Computed properties of Hf2Cu2GeSiBiSb (I212121)

Hf2Cu2GeSiBiSb was derived from Zr2Cu2GeSiSb2 (P-4m2) by replacing Zr by Hf, then replacing 50% of the Sb by Bi in an ordered pattern.

How was it computed?
The geometry is from r2SCAN (our DFT code, 500 eV cutoff) under symmetry constraints. Single-point runs followed with the hybrid HSE06 (our DFT code). Values from PBEsol (VASP) follow a separate relaxation.

Computing times, on virtual CPUs of a shared AMD EPYC server
Method | k-points | One run
r2SCAN (our DFT code) | 6×6×6 | 2.7 min on 2 CPUs
r2SCAN (VASP) | 6×6×6 | not given
PBEsol (VASP) | 6×6×6 | not given
MS-PBEl (VASP) | 6×6×6 | not given
r2SCAN+SOC (our DFT code) | 6×6×6 | 2.9 min on 6 CPUs
HSE06 (our DFT code) | 6×6×6 | 2.3 min on 16 CPUs
One run is the wall time to compute the 16-atom cell from scratch, at fixed geometry with those k-points, plus any analysis of its bands, orbitals and charges, which differs between methods.

HSE06 tends to make a metal's bands too wide and its moments too large, so a GGA is often nearer to measurement. The density of states is a broadened average over interpolated bands, and can be 20% or more from the value at the Fermi level itself.

Where are the atoms?
data_Hf2Cu2GeSiBiSb
_symmetry_space_group_name_H-M 'I212121'
_symmetry_Int_Tables_number 24
_cell_length_a 5.402
_cell_length_b 5.414
_cell_length_c 20.618
_cell_angle_alpha 90
_cell_angle_beta 90
_cell_angle_gamma 90
loop_
_atom_site_label
_atom_site_fract_x
_atom_site_fract_y
_atom_site_fract_z
Si1 0.7493 0 0.25
Cu1 0.25 0.5123 0
Cu2 0.25 0.9878 0
Ge1 0.2509 0 0.25
Hf1 0 0.25 0.649
Hf2 0 0.25 0.1499
Bi1 0 0.25 0.9085
Sb1 0 0.25 0.4072

What does the calculation predict?
Property | Method and value
Formation energy (eV/atom) | r2SCAN gives −0.216, PBEsol gives −0.251
Volume per atom (Å³) | r2SCAN gives 18.84, PBEsol gives 18.25
Density of states within 0.4 eV of E_F (states/eV per atom) | r2SCAN gives 0.24, HSE06 gives 0.19, PBEsol gives 0.27

It has no band gap in r2SCAN. It has none in HSE06 either.

What is known of its stability?
At 0 K, the machine-learned potential PET-OMat-S finds no imaginary vibration in a supercell of 64 atoms. Its r2SCAN energy of mixing from Hf2Cu2GeSiSb2 and Hf2Cu2GeSiBi2 in the P-4m2 structure is +4 meV/atom.